Orthorhombic Cr4O5 from first principles

This crystal was built from Fe4O5 (Cmcm) by replacing Fe by Cr.

How was it computed?
PBE: plane-wave DFT, gave the structure
MACE-MPA-0: machine-learned potential, relaxed for itself

Computing times, on virtual CPUs of a shared Intel Xeon (Granite Rapids) server
Method | k-points | One run
PBE | 12×12×3 | 2.3 min on 6 CPUs
MACE-MPA-0 | n/a | under 1 s on 1 CPU
One run is the wall time to compute the 18-atom cell from scratch, at fixed geometry with those k-points, plus any analysis of its bands, orbitals and charges, which differs between methods.

A machine-learned potential finds that this structure, once disturbed, distorts and gains at least 15 meV per atom. The density of states is a broadened average over interpolated bands, and can be 20% or more from the value at the Fermi level itself. The orbitals' densities at the program's own Fermi level add up to more than the PBE density of states. Two such values in three are over 10% too low, and some by half. PBE often misses the gap of magnetic compounds like this one. Bulk Cr4O5 was computed with parallel spins. At its relaxed geometry under PBE, the lower of two antiparallel starts ends within 15 meV per magnetic atom, so the true order is left open. A review of the runs doubts the density of states, as the average over energy may be far from the value at the Fermi level itself, and can even change the other way.

Where are the atoms?
The crystal is orthorhombic (Cmcm). Its primitive cell in POSCAR format:
Cr4O5
1.0
-4.9028 0 1.4687
4.9028 0 1.4687
0 12.4988 0
O Cr
10 8
Direct
0.835 0.165 0.25
0.165 0.835 0.75
0.6429 0.3571 0.9584
0.3571 0.6429 0.0416
0.6429 0.3571 0.5416
0.3571 0.6429 0.4584
0.9034 0.0966 0.8584
0.0966 0.9034 0.1416
0.9034 0.0966 0.6416
0.0966 0.9034 0.3584
0 0 0.5
0 0 0
0.7338 0.2662 0.3897
0.2662 0.7338 0.6103
0.7338 0.2662 0.1103
0.2662 0.7338 0.8897
0.4743 0.5257 0.25
0.5257 0.4743 0.75

What does the calculation predict?
Formation energy (eV/atom): PBE gives −1.560
Spin moment per atom (μB): PBE gives 1.48
Volume per atom (Å³): PBE gives 10.00, MACE-MPA-0 gives 10.61
Density of states within 0.4 eV of E_F (states/eV per atom): PBE gives 0.34

It has no band gap in PBE, and the states at the Fermi level are mainly Cr d.

What is known of its stability?
At 0 K, MACE-MPA-0 finds it unstable against strain.